Relaxed structures: Pd2SeS3

One point defect at a time was put into Pd2SeS3: Se vacancy; Pd vacancy (site 2 of 2). The perfect cell has 24 atoms. Its lattice was held, and the atoms relaxed.

Pd2SeS3 (Pc), relaxed in r2SCAN+rVV10 (our DFT code):
{"group": "Pc", "cell": {"a": 5.638, "b": 7.619, "c": 5.545, "beta": 90.21}, "sites": [["Pd", "2a", 0.5022, 0.2419, 0.4954], ["Pd", "2a", 0.9946, 0.2407, 0.0008], ["S", "2a", 0.1124, 0.1655, 0.3929], ["S", "2a", 0.6139, 0.1551, 0.109], ["S", "2a", 0.8881, 0.3215, 0.6059], ["Se", "2a", 0.3888, 0.3406, 0.8962]]}

Pd2SeS3 (Pc), relaxed in rVV10 (VASP):
{"group": "Pc", "cell": {"a": 5.75, "b": 7.599, "c": 5.666, "beta": 90.16}, "sites": [["Pd", "2a", 0.5023, 0.2427, 0.4948], ["Pd", "2a", 0.9941, 0.2412, 0.0009], ["S", "2a", 0.1113, 0.1651, 0.3934], ["S", "2a", 0.6134, 0.1535, 0.1089], ["S", "2a", 0.8894, 0.3229, 0.6054], ["Se", "2a", 0.3895, 0.3437, 0.8966]]}

Pd2SeS3 (Pc), relaxed in optB88-vdW (CP2K):
{"group": "Pc", "cell": {"a": 5.732, "b": 7.585, "c": 5.64, "beta": 90.2}, "sites": [["Pd", "2a", 0.5026, 0.2408, 0.495], ["Pd", "2a", 0.9941, 0.2391, 0.0006], ["S", "2a", 0.1116, 0.1615, 0.3935], ["S", "2a", 0.6132, 0.15, 0.1083], ["S", "2a", 0.8889, 0.3239, 0.6052], ["Se", "2a", 0.3896, 0.3444, 0.8974]]}

A neutral Se vacancy in Pd2SeS3 (Pc), 24-atom cell, relaxed in r2SCAN+rVV10 (our DFT code):
23
Lattice="-5.6277 0 5.5347 5.6482 0 5.5555 0.0103 7.6193 5.5451" pbc="T T T"
Pd -0.001 1.8 2.75
S -0.588 2.401 4.945
Pd -2.771 1.837 5.545
Pd 2.87 1.779 5.533
Pd -0.059 5.814 5.577
S 0.673 1.197 6.119
S -4.967 1.268 6.097
Se 2.182 5.045 6.144
S 3.486 1.135 7.701
S -2.149 1.174 7.691
S -0.669 5.242 7.721
Pd -2.785 6.029 8.229
Pd 0.014 1.815 8.297
Pd 2.818 5.685 8.434
Se -3.407 2.602 8.86
Se 2.243 2.6 8.871
S 0.668 6.369 8.901
S -2.133 6.363 10.44
S -0.594 2.458 10.484
S 3.234 6.159 10.781
Pd 0.033 5.936 11.085
S -0.552 5.265 13.265
S 0.608 6.455 14.483

A neutral Se vacancy in Pd2SeS3 (Pc), 24-atom cell, relaxed in rVV10 (VASP):
23
Lattice="-5.7424 0 5.658 5.758 0 5.6738 0.0078 7.599 5.6659" pbc="T T T"
Pd -0.009 1.818 2.808
S -0.603 2.42 5.058
Pd -2.832 1.842 5.675
Pd 2.922 1.802 5.657
Pd -0.07 5.776 5.687
S 0.674 1.204 6.249
S -5.079 1.271 6.232
Se 2.23 4.996 6.268
S 3.545 1.124 7.866
S -2.201 1.174 7.865
S -0.681 5.199 7.888
Pd -2.853 5.984 8.42
Pd 0.003 1.837 8.479
Pd 2.877 5.634 8.622
Se -3.478 2.642 9.046
Se 2.288 2.632 9.07
S 0.673 6.331 9.096
S -0.6 2.485 10.721
S -2.179 6.35 10.681
S 3.307 6.156 10.988
Pd 0.032 5.884 11.331
S -0.553 5.213 13.557
S 0.61 6.424 14.789

A neutral Se vacancy in Pd2SeS3 (Pc), 24-atom cell, relaxed in optB88-vdW (CP2K):
23
Lattice="-5.7222 0 5.6294 5.7422 0 5.6497 0.01 7.5847 5.6396" pbc="T T T"
Pd -0.006 1.774 2.8
S -0.595 2.404 5.037
Pd 2.92 1.736 5.627
Pd -2.817 1.821 5.647
Pd -0.064 5.798 5.662
S 0.676 1.147 6.224
S -5.056 1.229 6.2
Se 2.217 4.969 6.242
S -2.19 1.129 7.827
S 3.535 1.082 7.843
S -0.686 5.196 7.849
Pd 0.01 1.8 8.446
Pd -2.841 6.019 8.367
Pd 2.87 5.66 8.581
Se -3.46 2.616 9.005
Se 2.285 2.634 9.026
S 0.672 6.366 9.047
S -2.179 6.347 10.628
S -0.602 2.467 10.675
S 3.32 6.222 10.923
Pd 0.033 5.931 11.284
S -0.548 5.224 13.494
S 0.613 6.464 14.723

A neutral Pd vacancy (site 2 of 2) in Pd2SeS3 (Pc), 24-atom cell, relaxed in r2SCAN+rVV10 (our DFT code):
23
Lattice="-5.6277 0 5.5347 5.6482 0 5.5555 0.0103 7.6193 5.5451" pbc="T T T"
Pd -0.035 1.819 2.758
S -0.597 2.502 4.916
Pd 2.824 1.863 5.572
Pd -0.008 5.806 5.551
S -5.047 1.177 6.136
S 0.613 1.349 6.093
Se 2.234 5.023 6.098
S -2.103 0.944 7.71
S -0.61 5.189 7.745
S 3.391 1.389 7.79
Pd -0.019 1.828 8.313
Pd -2.784 5.784 8.345
Pd 2.856 5.777 8.349
Se -3.357 2.386 8.777
Se 2.144 2.777 8.939
S 0.648 6.382 8.917
S -0.606 2.356 10.534
S 3.464 6.436 10.524
S -2.15 6.482 10.483
Pd 0.001 5.793 11.091
Se 2.221 4.99 11.685
S -0.584 5.162 13.279
S 0.668 6.365 14.453

A neutral Pd vacancy (site 2 of 2) in Pd2SeS3 (Pc), 24-atom cell, relaxed in rVV10 (VASP):
23
Lattice="-5.7424 0 5.658 5.758 0 5.6738 0.0078 7.599 5.6659" pbc="T T T"
Pd -0.038 1.826 2.815
S -0.613 2.497 5.026
Pd 2.878 1.88 5.695
Pd -0.015 5.776 5.67
S 0.619 1.345 6.222
Se 2.278 4.974 6.231
S -5.146 1.199 6.268
S -2.159 0.961 7.861
S -0.622 5.155 7.917
S 3.458 1.362 7.956
Pd -0.027 1.832 8.493
Pd 2.908 5.748 8.533
Pd -2.844 5.758 8.533
Se -3.428 2.425 8.965
S 0.646 6.366 9.106
Se 2.197 2.764 9.157
S 3.526 6.428 10.75
S -2.202 6.466 10.716
S -0.616 2.376 10.764
Pd -0.008 5.768 11.331
Se 2.264 4.952 11.935
S -0.593 5.133 13.572
S 0.669 6.351 14.766

A neutral Pd vacancy (site 2 of 2) in Pd2SeS3 (Pc), 24-atom cell, relaxed in optB88-vdW (CP2K):
23
Lattice="-5.7222 0 5.6294 5.7422 0 5.6497 0.01 7.5847 5.6396" pbc="T T T"
Pd -0.039 1.799 2.805
S -0.606 2.503 5.003
Pd -0.013 5.786 5.647
Pd 2.874 1.857 5.668
S -5.133 1.148 6.238
S 0.622 1.315 6.192
Se 2.276 4.961 6.196
S -2.143 0.907 7.836
S 3.445 1.347 7.925
S -0.619 5.143 7.882
Pd -0.022 1.809 8.455
Pd -2.83 5.765 8.493
Pd 2.904 5.751 8.494
Se -3.41 2.406 8.916
Se 2.187 2.799 9.089
S 0.649 6.385 9.066
S -0.608 2.367 10.717
S 3.517 6.442 10.706
S -2.19 6.484 10.666
Pd -0.004 5.775 11.28
Se 2.26 4.941 11.882
S -0.586 5.116 13.509
S 0.675 6.368 14.697
